Relaxed structures: GaAlSe3

In GaAlSe3, every Se atom was replaced by S or Te. Each began in the structure of GaAlSe3, and the atoms and the lattice relaxed within its symmetry.

GaAlS3 (Cm), relaxed in PBEsol (VASP):
{"group": "Cm", "cell": {"a": 15.349, "b": 3.607, "c": 6.965, "beta": 102.94}, "sites": [["Al", "2a", 0.088, 0, 0.8058], ["Al", "2a", 0.1622, 0.5, 0.3249], ["Ga", "2a", 0.3412, 0, 0.697], ["Ga", "2a", 0.413, 0.5, 0.2069], ["S", "2a", 0.0014, 0.5, 0.7212], ["S", "2a", 0.0018, 0.5, 0.2232], ["S", "2a", 0.171, 0, 0.5662], ["S", "2a", 0.176, 0, 0.111], ["S", "2a", 0.3182, 0.5, 0.9027], ["S", "2a", 0.327, 0.5, 0.4412]]}

GaAlS3 (Cm), held on the lattice of GaAlSe3, relaxed in PBEsol (VASP):
{"group": "Cm", "cell": {"a": 16.167, "b": 3.801, "c": 7.373, "beta": 103.0}, "sites": [["Al", "2a", 0.0898, 0, 0.8012], ["Al", "2a", 0.1585, 0.5, 0.3214], ["Ga", "2a", 0.3432, 0, 0.6775], ["Ga", "2a", 0.4129, 0.5, 0.1963], ["S", "2a", 0.0087, 0.5, 0.7514], ["S", "2a", 0.163, 0, 0.1145], ["S", "2a", 0.1719, 0, 0.5629], ["S", "2a", 0.3239, 0.5, 0.4296], ["S", "2a", 0.3322, 0.5, 0.8861], ["S", "2a", 0.4957, 0, 0.2589]]}
